Relaxed structures: CaCu5

In CaCu5, every Cu atom was replaced by Zn or Pt. Each began in the structure of CaCu5, and the atoms and the lattice relaxed within its symmetry.

CaCu5 (P6/mmm), relaxed in PW91 (Quantum ESPRESSO):
{"group": "P6/mmm", "cell": {"a": 5.108, "c": 4.038}, "sites": [["Ca", "1a", 0, 0, 0], ["Cu", "2c", "1/3", "2/3", 0], ["Cu", "3g", 0, 0.5, 0.5]]}

CaZn5 (P6/mmm), relaxed in PBE (SIESTA):
{"group": "P6/mmm", "cell": {"a": 5.327, "c": 4.177}, "sites": [["Ca", "1a", 0, 0, 0], ["Zn", "2c", "1/3", "2/3", 0], ["Zn", "3g", 0, 0.5, 0.5]]}

CaPt5 (P6/mmm), relaxed in PW91 (Quantum ESPRESSO):
{"group": "P6/mmm", "cell": {"a": 5.381, "c": 4.431}, "sites": [["Ca", "1a", 0, 0, 0], ["Pt", "2c", "1/3", "2/3", 0], ["Pt", "3g", 0, 0.5, 0.5]]}

CaZn5 (P6/mmm), held on the lattice of CaCu5, relaxed in PBEsol (our DFT code):
{"group": "P6/mmm", "cell": {"a": 5.021, "c": 3.981}, "sites": [["Ca", "1a", 0, 0, 0], ["Zn", "2c", "1/3", "2/3", 0], ["Zn", "3g", 0, 0.5, 0.5]]}

CaZn5 (P6/mmm), held on the lattice of CaCu5, relaxed in r2SCAN (our DFT code):
{"group": "P6/mmm", "cell": {"a": 5.063, "c": 3.986}, "sites": [["Ca", "1a", 0, 0, 0], ["Zn", "2c", "1/3", "2/3", 0], ["Zn", "3g", 0, 0.5, 0.5]]}

CaZn5 (P6/mmm), held on the lattice of CaCu5, relaxed in PBE (SIESTA):
{"group": "P6/mmm", "cell": {"a": 5.128, "c": 4.03}, "sites": [["Ca", "1a", 0, 0, 0], ["Zn", "2c", "1/3", "2/3", 0], ["Zn", "3g", 0, 0.5, 0.5]]}
